Relaxed structures: YVO4

Hydrostatic pressure was applied to YVO4. The atoms and the lattice relaxed at each pressure.

YVO4 (I41/a), at 1.5 GPa, relaxed in HSE06 (VASP):
{"group": "I4_1/a", "origin": 2, "cell": {"a": 5.005, "c": 11.156}, "sites": [["O", "16f", 0.1439, 0.4967, 0.2948], ["V", "4b", 0, 0.25, 0.625], ["Y", "4a", 0, 0.25, 0.125]]}

YVO4 (I41/a), at 1.5 GPa, relaxed in PBEsol (GPAW):
{"group": "I4_1/a", "origin": 2, "cell": {"a": 4.988, "c": 11.065}, "sites": [["O", "16f", 0.1471, 0.4953, 0.7934], ["V", "4a", 0, 0.25, 0.125], ["Y", "4b", 0, 0.25, 0.625]]}

YVO4 (I41/a), at 1.5 GPa, relaxed in r2SCAN (VASP):
{"group": "I4_1/a", "origin": 2, "cell": {"a": 5.021, "c": 11.155}, "sites": [["O", "16f", 0.146, 0.4964, 0.294], ["V", "4b", 0, 0.25, 0.625], ["Y", "4a", 0, 0.25, 0.125]]}

YVO4 (I41/a), at 3 GPa, relaxed in HSE06 (VASP):
{"group": "I4_1/a", "origin": 2, "cell": {"a": 4.992, "c": 11.112}, "sites": [["O", "16f", 0.1445, 0.4967, 0.2945], ["V", "4b", 0, 0.25, 0.625], ["Y", "4a", 0, 0.25, 0.125]]}

YVO4 (I41/a), at 3 GPa, relaxed in PBEsol (GPAW):
{"group": "I4_1/a", "origin": 2, "cell": {"a": 4.975, "c": 11.022}, "sites": [["O", "16f", 0.1479, 0.4953, 0.7931], ["V", "4a", 0, 0.25, 0.125], ["Y", "4b", 0, 0.25, 0.625]]}

YVO4 (I41/a), at 3 GPa, relaxed in r2SCAN (VASP):
{"group": "I4_1/a", "origin": 2, "cell": {"a": 5.007, "c": 11.112}, "sites": [["O", "16f", 0.1468, 0.4964, 0.2937], ["V", "4b", 0, 0.25, 0.625], ["Y", "4a", 0, 0.25, 0.125]]}

YVO4 (I41/a), at 6 GPa, relaxed in HSE06 (VASP):
{"group": "I4_1/a", "origin": 2, "cell": {"a": 4.966, "c": 11.031}, "sites": [["O", "16f", 0.1459, 0.4967, 0.2939], ["V", "4b", 0, 0.25, 0.625], ["Y", "4a", 0, 0.25, 0.125]]}

YVO4 (I41/a), at 6 GPa, relaxed in PBEsol (GPAW):
{"group": "I4_1/a", "origin": 2, "cell": {"a": 4.949, "c": 10.943}, "sites": [["O", "16f", 0.1494, 0.4956, 0.2925], ["V", "4b", 0, 0.25, 0.625], ["Y", "4a", 0, 0.25, 0.125]]}

YVO4 (I41/a), at 6 GPa, relaxed in r2SCAN (VASP):
{"group": "I4_1/a", "origin": 2, "cell": {"a": 4.982, "c": 11.032}, "sites": [["O", "16f", 0.1482, 0.4966, 0.2931], ["V", "4b", 0, 0.25, 0.625], ["Y", "4a", 0, 0.25, 0.125]]}
